Relaxed structures: H4NI

In H4NI, a fraction x of the I atoms was replaced by Br. Every composition used one cell of 12 atoms with 2 of these sites, and the atoms and the lattice relaxed.

H4NI (P4/nmm), relaxed in vdW-DF2 (VASP):
{"group": "P4/nmm", "origin": 2, "cell": {"a": 6.257, "c": 4.498}, "sites": [["H", "8i", 0.1143, 0.75, 0.1327], ["I", "2c", 0.25, 0.25, 0.5526], ["N", "2a", 0.25, 0.75, 0]]}

H8N2IBr (P4mm), relaxed in rev-vdW-DF2 (VASP) (doubtful: two programs disagree under rev-vdW-DF2):
{"group": "P4mm", "cell": {"a": 5.898, "c": 4.273}, "sites": [["Br", "1b", 0.5, 0.5, 0.4212], ["H", "4e", 0, 0.3556, 0.8649], ["H", "4f", 0.1456, 0.5, 0.1463], ["I", "1a", 0, 0, 0.5212], ["N", "2c", 0, 0.5, 0.0065]]}

H8N2IBr (P4mm), relaxed in r2SCAN+D3(BJ) (VASP) (doubtful: two programs disagree under rev-vdW-DF2):
{"group": "P4mm", "cell": {"a": 5.87, "c": 4.236}, "sites": [["Br", "1b", 0.5, 0.5, 0.4289], ["H", "4e", 0, 0.3565, 0.865], ["H", "4f", 0.1446, 0.5, 0.1461], ["I", "1a", 0, 0, 0.5139], ["N", "2c", 0, 0.5, 0.0063]]}

H8N2IBr (P4mm), relaxed in vdW-DF2 (VASP):
{"group": "P4mm", "cell": {"a": 6.059, "c": 4.406}, "sites": [["Br", "1b", 0.5, 0.5, 0.4075], ["H", "4e", 0, 0.3605, 0.8706], ["H", "4f", 0.1407, 0.5, 0.1414], ["I", "1a", 0, 0, 0.5307], ["N", "2c", 0, 0.5, 0.0068]]}

H8N2IBr (P4mm), relaxed in LDA (SIESTA):
{"group": "P4mm", "cell": {"a": 5.691, "c": 4.15}, "sites": [["Br", "1b", 0.5, 0.5, 0.4276], ["H", "4e", 0, 0.3471, 0.8572], ["H", "4f", 0.1545, 0.5, 0.1536], ["I", "1a", 0, 0, 0.5162], ["N", "2c", 0, 0.5, 0.0066]]}

H4NBr (P4/nmm), relaxed in HSE06+D3 (VASP):
{"group": "P4/nmm", "origin": 2, "cell": {"a": 5.721, "c": 4.109}, "sites": [["Br", "2c", 0.25, 0.25, 0.5545], ["H", "8i", 0.1024, 0.75, 0.1443], ["N", "2a", 0.25, 0.75, 0]]}

H4NBr (P4/nmm), relaxed in rev-vdW-DF2 (VASP):
{"group": "P4/nmm", "origin": 2, "cell": {"a": 5.693, "c": 4.061}, "sites": [["Br", "2c", 0.25, 0.25, 0.5351], ["H", "8i", 0.0999, 0.75, 0.1481], ["N", "2a", 0.25, 0.75, 0]]}

H4NBr (P4/nmm), relaxed in r2SCAN+D3(BJ) (VASP):
{"group": "P4/nmm", "origin": 2, "cell": {"a": 5.654, "c": 4.016}, "sites": [["Br", "2c", 0.25, 0.25, 0.5258], ["H", "8i", 0.1006, 0.75, 0.1483], ["N", "2a", 0.25, 0.75, 0]]}

H4NBr (P4/nmm), relaxed in vdW-DF2 (VASP):
{"group": "P4/nmm", "origin": 2, "cell": {"a": 5.84, "c": 4.169}, "sites": [["Br", "2c", 0.25, 0.25, 0.5414], ["H", "8i", 0.1048, 0.75, 0.1432], ["N", "2a", 0.25, 0.75, 0]]}

H4NBr (P4/nmm), relaxed in LDA (SIESTA):
{"group": "P4/nmm", "origin": 2, "cell": {"a": 5.5, "c": 3.929}, "sites": [["Br", "2c", 0.25, 0.25, 0.5301], ["H", "8i", 0.0911, 0.75, 0.1565], ["N", "2a", 0.25, 0.75, 0]]}
